Crystal record: Co4Al3Ga5 (P-43m)

This crystal was modelled from PdAl2 (Fm-3m) by replacing Pd by Co, then replacing 62.5% of the Al by Ga in an ordered pattern.

How was it computed?
We optimised the atoms and lattice with plane-wave r2SCAN in VASP, keeping the symmetry. We then ran the hybrid HSE06 (VASP) on the result. For comparison we relaxed it with PBEsol (VASP).

Computing times, on virtual CPUs of a shared Intel Xeon server
Method | k-points | One run
r2SCAN (VASP) | 6×6×6 | not given
r2SCAN (GPAW) | 6×6×6 | 2.8 min on 4 CPUs
PBEsol (VASP) | 6×6×6 | not given
SCAN (VASP) | 6×6×6 | not given
HSE06 (VASP) | 6×6×6 | not given
PBEsol+DMFT (w2dynamics) | 8×8×8 | not given
One run is the wall time to compute the 12-atom cell from scratch, at fixed geometry with those k-points, plus any analysis of its bands, orbitals and charges, which differs between methods. HSE06 (VASP) takes its exact exchange from every second k-point along each axis. DMFT's k-points and times are for primitive cells, which can have fewer atoms, and one run covers its bands and all the iterations of its loop.

The properties listed below are for a state with no moment on Co. HSE06 tends to make a metal's bands too wide and its moments too large, so a GGA is often nearer to measurement. The density of states is a broadened average over interpolated bands, and can be 20% or more from the value at the Fermi level itself. The k-mesh alone can make changes of about 3% in the density of states, so its trend here is hardly resolved.

Where are the atoms?
The crystal is cubic (P-43m). Its primitive cell in extended XYZ format, in Å:
12
Lattice="5.5971 0 0 0 -5.5971 0 0 0 -5.5971" pbc="T T T"
Ga 1.399 -4.198 -4.198
Ga 1.399 -1.399 -1.399
Ga 4.198 -4.198 -1.399
Ga 4.198 -1.399 -4.198
Ga 4.198 -1.399 -1.399
Al 4.198 -4.198 -4.198
Al 1.399 -1.399 -4.198
Al 1.399 -4.198 -1.399
Co 5.592 -0.006 -0.006
Co 5.592 -2.793 -2.793
Co 2.804 -0.006 -2.793
Co 2.804 -2.793 -0.006

What does the calculation predict?
Formation energy (eV/atom): r2SCAN gives −0.151, PBEsol gives −0.240
Volume per atom (Å³): r2SCAN gives 14.61, PBEsol gives 14.54
Density of states within 0.4 eV of E_F (states/eV per atom): r2SCAN gives 0.60, HSE06 gives 0.45, PBEsol gives 0.61

It has no band gap in r2SCAN, and the states at the Fermi level are mainly Co d. It has none in HSE06 either. Dynamical mean-field theory (PBEsol+DMFT in w2dynamics; U = 7.3 eV and J = 0.88 eV on Co d) describes the paramagnet at 600 K. Such results depend on U and J. The paramagnet is a Fermi liquid. It has a mass enhancement of 1.3 and no large unscreened d moment.

What is known of its stability?
At 0 K, the machine-learned potential PET-OMat-S finds no imaginary vibration at the zone centre.